Relaxed structures from a DFT study of Rh on Ti's site in TiO2 (I41/amd)

They can include metastable forms and reference structures, such as a clean host or a free molecule. Learned potentials proposed many of the starting structures, and made any amorphous part.

A periodic cell (O48RhTi23, net moment 1 μB), relaxed in DD-RSH-CAM:
72
Lattice="0 0 9.58 -7.5551 7.5551 0 -9.4438 -1.8888 4.79" pbc="T T T"
Ti -3.789 2.833 1.162
Ti -7.558 6.611 1.213
O -5.684 2.838 1.627
O -9.452 6.599 1.632
O -7.562 2.834 3.169
O -3.802 2.833 3.175
O -11.333 6.607 3.165
O -7.559 6.606 3.168
Ti -5.664 -0.952 3.59
Ti -9.454 2.823 3.603
Ti -5.699 2.848 3.592
Ti -9.45 6.603 3.598
O -9.443 0.943 4.014
O -5.667 0.947 4.017
O -1.886 0.944 4.015
O -13.217 4.72 4.013
O -9.446 4.712 4.033
O -5.675 4.729 4.018
O -5.651 -0.952 5.548
O -13.245 2.841 5.548
O -9.446 -0.963 5.587
O -5.657 2.847 5.552
O -9.448 2.852 5.588
O -9.444 6.614 5.56
Rh -9.444 0.946 6.043
Ti -5.656 0.945 5.953
Ti -1.885 0.947 5.985
Ti -13.222 4.722 5.986
Ti -9.442 4.724 6.004
Ti -5.668 4.727 5.987
O -11.41 0.944 6.413
O -7.478 0.95 6.413
O -3.762 0.946 6.417
O -15.106 4.723 6.423
O -11.337 4.728 6.422
O -7.549 4.742 6.421
O -9.443 0.942 7.903
O -5.64 0.935 7.966
O -1.88 0.935 7.958
O -13.22 4.717 7.959
O -9.439 4.716 7.958
O -5.665 4.716 7.955
Ti -11.424 0.941 8.373
Ti -7.463 0.944 8.373
Ti -3.744 0.928 8.381
Ti -15.107 4.727 8.38
Ti -11.334 4.714 8.381
Ti -7.549 4.729 8.388
O -7.55 -0.938 8.802
O -11.329 2.823 8.803
O -7.546 2.832 8.805
O -3.768 2.829 8.807
O -11.314 6.601 8.808
O -7.545 6.619 8.822
O -11.349 0.944 10.341
O -7.549 0.945 10.34
O -3.795 0.931 10.342
O -15.112 4.732 10.347
O -11.339 4.713 10.347
O -7.564 4.719 10.35
Ti -7.553 -0.943 10.778
Ti -11.334 2.831 10.778
Ti -7.558 2.831 10.773
Ti -11.332 6.607 10.776
O -9.44 -0.928 11.217
O -5.667 -0.946 11.202
O -13.222 2.844 11.203
O -9.449 2.825 11.217
O -7.549 -0.95 12.744
O -11.338 2.829 12.745
Ti -9.431 -0.936 13.183
Ti -13.222 2.84 13.168

A periodic cell (O48RhTi23, charge -1), relaxed in DD-RSH-CAM:
72
Lattice="0 0 9.58 -7.5551 7.5551 0 -9.4438 -1.8888 4.79" pbc="T T T"
Ti -3.779 2.83 1.186
Ti -7.559 6.613 1.208
O -5.686 2.832 1.63
O -9.457 6.596 1.63
O -7.56 2.84 3.172
O -3.797 2.839 3.172
O -11.34 6.614 3.165
O -7.557 6.615 3.167
Ti -5.671 -0.945 3.592
Ti -9.444 2.826 3.619
Ti -5.67 2.84 3.59
Ti -9.452 6.612 3.598
O -9.444 0.944 3.971
O -5.668 0.946 4.017
O -1.899 0.951 4.012
O -13.218 4.721 4.016
O -9.448 4.74 4.014
O -5.671 4.729 4.021
O -9.446 -1.026 5.571
O -5.657 -0.953 5.55
O -13.238 2.841 5.551
O -5.651 2.847 5.555
O -9.446 2.915 5.573
O -9.439 6.631 5.553
Rh -9.444 0.945 5.988
Ti -5.668 0.948 5.98
Ti -1.884 0.95 5.989
Ti -13.221 4.722 5.987
Ti -9.441 4.719 5.996
Ti -5.664 4.726 5.988
O -11.415 0.942 6.405
O -7.473 0.95 6.404
O -3.757 0.95 6.421
O -15.101 4.709 6.425
O -11.341 4.742 6.424
O -7.541 4.744 6.42
O -9.442 0.944 8.008
O -5.646 0.932 7.961
O -1.882 0.93 7.961
O -13.22 4.717 7.96
O -9.441 4.709 7.958
O -5.658 4.709 7.955
Ti -11.332 0.94 8.352
Ti -7.561 0.943 8.356
Ti -3.776 0.935 8.379
Ti -15.109 4.727 8.382
Ti -11.332 4.715 8.383
Ti -7.548 4.717 8.386
O -7.544 -0.948 8.805
O -11.335 2.836 8.807
O -7.538 2.828 8.804
O -3.767 2.831 8.808
O -11.319 6.603 8.81
O -7.544 6.593 8.802
O -11.335 0.949 10.345
O -7.561 0.94 10.344
O -3.8 0.93 10.345
O -15.109 4.727 10.35
O -11.341 4.718 10.349
O -7.564 4.702 10.344
Ti -7.562 -0.937 10.778
Ti -11.326 2.824 10.776
Ti -7.559 2.829 10.778
Ti -11.335 6.608 10.778
O -9.438 -0.938 11.21
O -5.67 -0.945 11.205
O -13.217 2.842 11.206
O -9.449 2.833 11.211
O -7.55 -0.954 12.748
O -11.336 2.835 12.749
Ti -9.445 -0.946 13.198
Ti -13.215 2.834 13.172
